ScB2C2 (I4/mcm)

ScB2C2 was derived from YB2C2 (I4/mcm) by replacing Y by Sc.

Method
Our DFT code relaxed the cell in r2SCAN, with our DFT code's soft PAW datasets, plane waves to 500 eV, Gaussian smearing of 0.1 eV. A copy was also relaxed with the hybrid HSE06 (our DFT code) and PBEsol (our DFT code).

Computing times, on virtual CPUs of a shared AMD EPYC server
Method | k-points | One run
r2SCAN (our DFT code) | 9×9×9 | 49 s on 1 CPU
PBEsol (our DFT code) | 9×9×9 | 27 s on 1 CPU
LAK (VASP) | 9×9×9 | not given
HSE06 (our DFT code) | 9×9×9 | 56 s on 6 CPUs
One run is the wall time to compute the 10-atom cell from scratch, at fixed geometry with those k-points, plus any analysis of its bands, orbitals and charges, which differs between methods.

The formation energy's elemental references include diamond-cubic C. The resistivity is only the part that phonons cause in a perfect, ordered crystal, by the Boltzmann equation with harmonic phonons and no thermal expansion. In tests, half of 74 compounds measured 1.1 to 2 times r2SCAN's value, or 1.2 to 2.1 times PBEsol's, in part from their defects. A quarter measured more, carbides often several times as much, and a few about a third less than was computed. The mean over directions is the inverse of the mean conductivity, and is near a polycrystal's value. HSE06 tends to make a metal's bands too wide and its moments too large, so a GGA is often nearer to measurement.

Properties
Property | r2SCAN | HSE06 | PBEsol
Formation energy (eV/atom) | −0.495 | −0.428 | −0.413
Volume per atom (Å³) | 9.10 | 9.02 | 8.88
Resistivity from phonons at 300 K (mean over directions), in μΩ cm | 20.4 | n/a | 19.0
Bulk modulus (GPa) | n/a | n/a | 191

It has no band gap in r2SCAN, and the states at the Fermi level are mainly Sc d and B p. It has none in HSE06 either.

Stability
At 0 K, r2SCAN finds no imaginary vibration in a supercell of 80 atoms.

Structure
The crystal is tetragonal (I4/mcm). Its primitive cell in fractional coordinates:
a, b, c = 4.965, 4.965, 4.965 Å; α, β, γ = 116.06°, 116.06°, 96.97°
B 0.1355 0.6355 0.7709
B 0.8645 0.3645 0.2291
B 0.6355 0.8645 0.5
B 0.3645 0.1355 0.5
C 0.3364 0.8364 0.1727
C 0.6636 0.1636 0.8273
C 0.8364 0.6636 0.5
C 0.1636 0.3364 0.5
Sc 0.75 0.75 0
Sc 0.25 0.25 0